Computed properties of Hf3Co2PtGeSi2 (Pm)

This crystal was derived from Ti3Co3GeSi2 (P-6; itself made from TiCoSi by substitution) by replacing Ti by Hf, then replacing 33.3% of the Co by Pt in an ordered pattern.

Method
Structure relaxed by LDA in the program VASP. Relaxed separately: the machine-learned potential PET-OMat-S.

Computing times, on virtual CPUs of a shared server
Method | k-points | One run
LDA (VASP) | 6×6×9 | 2.1 min on 4 CPUs
TPSS (VASP) | 6×6×9 | 4.6 min on 6 CPUs
PET-OMat-S | n/a | under 1 s on 1 CPU
One run is the wall time to compute the 9-atom cell from scratch, at fixed geometry with those k-points, plus any analysis of its bands, orbitals and charges, which differs between methods.

The density of states is a broadened average over interpolated bands, and can be 20% or more from the value at the Fermi level itself. The properties listed below are for a state with no moment on Co.

Structure
The crystal is monoclinic (Pm). Its primitive cell in fractional coordinates:
a, b, c = 6.38, 6.227, 3.814 Å; α, β, γ = 90°, 90°, 120.6°
Si 0.3298 0.677 0
Si 0.6851 0.3331 0.5
Hf 0.2402 0.9084 0.5
Hf 0.0887 0.3376 0.5
Hf 0.6569 0.7589 0.5
Pt 0.434 0.3417 0
Co 0.9176 0.5685 0
Co 0.6618 0.0872 0
Ge 0.9858 0.9876 0

Stability
At 0 K, PET-OMat-S finds no imaginary vibration in a supercell of 72 atoms. Its LDA energy of mixing from Hf3Co3GeSi2 and Hf3Pt3GeSi2 in the P-6 structure is −11 meV/atom.

Properties
Formation energy (eV/atom): LDA gives −0.930, PET-OMat-S gives −0.829
Volume per atom (Å³): LDA gives 14.49, PET-OMat-S gives 15.28
Bulk modulus (GPa): PET-OMat-S gives 178
Density of states within 0.4 eV of E_F (states/eV per atom): LDA gives 0.60

It has no band gap in LDA, and the states at the Fermi level are mainly Co d and Hf d.